Crystal record: Y2GeHfO7 (Cm)

Y2GeHfO7 was derived from In2GeSiO7 (Cm; itself made from In2Ge2O7 by substitution) by replacing In by Y, then replacing Si by Hf.

Method
Structure relaxed by PBE in our DFT code. Also run on that structure: the hybrid HSE03 (VASP). Relaxed separately: the machine-learned potential MACE-MPA-0.

Computing times, on virtual CPUs of a shared Intel Xeon (Granite Rapids) server
Method | k-points | One run
PBE (our DFT code) | 5×5×6 | 2.3 min on 1 CPU
r2SCAN (our DFT code) | 5×5×6 | 87 s on 1 CPU
HSE03 (VASP) | 3×3×3 | not given
MACE-MPA-0 | n/a | under 1 s on 1 CPU
One run is the wall time to compute the 11-atom cell from scratch, at fixed geometry with those k-points, plus any analysis of its bands, orbitals and charges, which differs between methods.

Structure
The crystal is monoclinic (Cm). Its primitive cell in POSCAR format:
Y2GeHfO7
1.0
3.4622 -4.7034 0.0085
3.4622 4.7034 0.0085
-1.0902 0 5.2238
O Hf Ge Y
7 1 1 2
Direct
0.4174 0.0675 0.1973
0.9236 0.6114 0.7836
0.6114 0.9236 0.7836
0.0675 0.4174 0.1973
0.9842 0.9842 0.4684
0.4047 0.4047 0.7634
0.5701 0.5701 0.3122
0.2542 0.2542 0.4046
0.7674 0.7674 0.5935
0.3067 0.6928 0.9981
0.6928 0.3067 0.9981

Y has 6 O at 2.19 to 2.45 Å; Hf has 5 O at 1.97 to 2.34 Å; Ge has 4 O at 1.76 to 1.81 Å.

Properties
Property | PBE | HSE03 | MACE-MPA-0
Band gap (eV) | 4.26 | 5.61 | n/a
Formation energy (eV/atom) | −3.031 | n/a | −3.215
Volume per atom (Å³) | 15.47 | n/a | 15.54
Bulk modulus (GPa) | 113 | n/a | 110
Harmonic-mean electron mass (m_e) | 0.493 | n/a | n/a
Shear modulus (GPa) | 41 | n/a | 36

In PBE the gap is indirect; the valence edge is mainly O p.

Stability
At 0 K, PBE finds no imaginary vibration at the zone centre.